Relaxed structures: Al4P3As

Shear strain was applied to Al4P3As between [1-100] and [0001]. The strain is the decrease of the right angle between them, in hundredths of a radian. Indices refer to the conventional cell of the ordered crystal (R3m). On the cubic axes of the simpler crystal in which P and As aren't told apart, [0001] is of the type <111> and [1-100] is of the type <211>. Only the atoms relaxed in the strained cells.

Al4P3As (R3m), relaxed in r2SCAN+D3(BJ) (VASP):
{"group": "R3m", "cell": {"a": 3.889, "c": 38.101}, "sites": [["Al", "3a", 0, 0, 0.2506], ["Al", "3a", 0, 0, 0.5018], ["Al", "3a", 0, 0, 0.7482], ["Al", "3a", 0, 0, 0.9994], ["As", "3a", 0, 0, 0.4377], ["P", "3a", 0, 0, 0.1886], ["P", "3a", 0, 0, 0.6863], ["P", "3a", 0, 0, 0.9374]]}

Al4P3As (R3m), relaxed in BLYP (SIESTA):
{"group": "R3m", "cell": {"a": 3.998, "c": 39.174}, "sites": [["Al", "3a", 0, 0, 0.2506], ["Al", "3a", 0, 0, 0.5018], ["Al", "3a", 0, 0, 0.7482], ["Al", "3a", 0, 0, 0.9994], ["As", "3a", 0, 0, 0.4376], ["P", "3a", 0, 0, 0.1886], ["P", "3a", 0, 0, 0.6863], ["P", "3a", 0, 0, 0.9375]]}

Al4P3As (R3m), +2.25% shear strain between [1-100] and [0001], relaxed in PBE (VASP) (doubtful):
{"group": "Cm", "cell": {"a": 6.812, "b": 3.933, "c": 12.992, "beta": 98.77}, "sites": [["Al", "2a", 0.0003, 0, 0.0019], ["Al", "2a", 0.2486, 0.5, 0.2481], ["Al", "2a", 0.2515, 0, 0.7559], ["Al", "2a", 0.4967, 0, 0.4941], ["As", "2a", 0.0636, 0.5, 0.6868], ["P", "2a", 0.0632, 0, 0.1877], ["P", "2a", 0.3114, 0.5, 0.4339], ["P", "2a", 0.3149, 0, 0.9415]]}

Al4P3As (R3m), +2.25% shear strain between [1-100] and [0001], relaxed in r2SCAN+D3(BJ) (VASP):
{"group": "Cm", "cell": {"a": 6.735, "b": 3.888, "c": 12.85, "beta": 98.77}, "sites": [["Al", "2a", 0.0001, 0, 0.0018], ["Al", "2a", 0.2486, 0.5, 0.2482], ["Al", "2a", 0.2513, 0, 0.7554], ["Al", "2a", 0.4968, 0, 0.4947], ["As", "2a", 0.0636, 0.5, 0.6868], ["P", "2a", 0.0633, 0, 0.1877], ["P", "2a", 0.3115, 0.5, 0.4342], ["P", "2a", 0.3147, 0, 0.9412]]}

Al4P3As (R3m), +2.25% shear strain between [1-100] and [0001], relaxed in BLYP (SIESTA):
{"group": "Cm", "cell": {"a": 6.925, "b": 3.998, "c": 13.209, "beta": 98.77}, "sites": [["Al", "2a", 0.0002, 0, 0.0017], ["Al", "2a", 0.2487, 0.5, 0.2483], ["Al", "2a", 0.2513, 0, 0.7554], ["Al", "2a", 0.4972, 0, 0.4947], ["As", "2a", 0.0635, 0.5, 0.6872], ["P", "2a", 0.063, 0, 0.1875], ["P", "2a", 0.3115, 0.5, 0.4341], ["P", "2a", 0.3145, 0, 0.941]]}

Al4P3As (R3m), +4.5% shear strain between [1-100] and [0001], relaxed in PBE (VASP) (doubtful):
{"group": "Cm", "cell": {"a": 6.813, "b": 3.933, "c": 12.944, "beta": 97.52}, "sites": [["Al", "2a", 0.2478, 0.5, 0.2482], ["Al", "2a", 0.251, 0, 0.756], ["Al", "2a", 0.4953, 0, 0.4942], ["Al", "2a", 0.4999, 0.5, 0.0019], ["As", "2a", 0.0649, 0.5, 0.6867], ["P", "2a", 0.0638, 0, 0.1876], ["P", "2a", 0.3114, 0.5, 0.4339], ["P", "2a", 0.3159, 0, 0.9415]]}

Al4P3As (R3m), +4.5% shear strain between [1-100] and [0001], relaxed in r2SCAN+D3(BJ) (VASP):
{"group": "Cm", "cell": {"a": 6.736, "b": 3.888, "c": 12.802, "beta": 97.51}, "sites": [["Al", "2a", 0.2478, 0.5, 0.2483], ["Al", "2a", 0.2508, 0, 0.7554], ["Al", "2a", 0.4955, 0, 0.4947], ["Al", "2a", 0.4996, 0.5, 0.0019], ["As", "2a", 0.065, 0.5, 0.6867], ["P", "2a", 0.064, 0, 0.1877], ["P", "2a", 0.3117, 0.5, 0.4342], ["P", "2a", 0.3157, 0, 0.9411]]}

Al4P3As (R3m), +4.5% shear strain between [1-100] and [0001], relaxed in BLYP (SIESTA):
{"group": "Cm", "cell": {"a": 6.926, "b": 3.998, "c": 13.16, "beta": 97.52}, "sites": [["Al", "2a", 0.248, 0.5, 0.2483], ["Al", "2a", 0.251, 0, 0.7554], ["Al", "2a", 0.4961, 0, 0.4948], ["Al", "2a", 0.4997, 0.5, 0.0018], ["As", "2a", 0.0648, 0.5, 0.6872], ["P", "2a", 0.0635, 0, 0.1875], ["P", "2a", 0.3116, 0.5, 0.4341], ["P", "2a", 0.3153, 0, 0.941]]}

Al4P3As (R3m), +6.75% shear strain between [1-100] and [0001], relaxed in PBE (VASP) (doubtful):
{"group": "Cm", "cell": {"a": 6.815, "b": 3.933, "c": 12.898, "beta": 96.26}, "sites": [["Al", "2a", 0.2469, 0.5, 0.2482], ["Al", "2a", 0.2506, 0, 0.756], ["Al", "2a", 0.4938, 0, 0.4943], ["Al", "2a", 0.4995, 0.5, 0.002], ["As", "2a", 0.0663, 0.5, 0.6867], ["P", "2a", 0.0644, 0, 0.1876], ["P", "2a", 0.3114, 0.5, 0.4339], ["P", "2a", 0.317, 0, 0.9414]]}

Al4P3As (R3m), +6.75% shear strain between [1-100] and [0001], relaxed in r2SCAN+D3(BJ) (VASP):
{"group": "Cm", "cell": {"a": 6.739, "b": 3.888, "c": 12.756, "beta": 96.25}, "sites": [["Al", "2a", 0.247, 0.5, 0.2483], ["Al", "2a", 0.2502, 0, 0.7555], ["Al", "2a", 0.4942, 0, 0.4948], ["Al", "2a", 0.4991, 0.5, 0.0019], ["As", "2a", 0.0663, 0.5, 0.6867], ["P", "2a", 0.0646, 0, 0.1876], ["P", "2a", 0.3119, 0.5, 0.4342], ["P", "2a", 0.3167, 0, 0.9411]]}

Al4P3As (R3m), +6.75% shear strain between [1-100] and [0001], relaxed in BLYP (SIESTA):
{"group": "Cm", "cell": {"a": 6.929, "b": 3.998, "c": 13.112, "beta": 96.26}, "sites": [["Al", "2a", 0.2473, 0.5, 0.2483], ["Al", "2a", 0.2506, 0, 0.7555], ["Al", "2a", 0.4949, 0, 0.4948], ["Al", "2a", 0.4993, 0.5, 0.0018], ["As", "2a", 0.066, 0.5, 0.6871], ["P", "2a", 0.0641, 0, 0.1875], ["P", "2a", 0.3118, 0.5, 0.4341], ["P", "2a", 0.3161, 0, 0.9409]]}
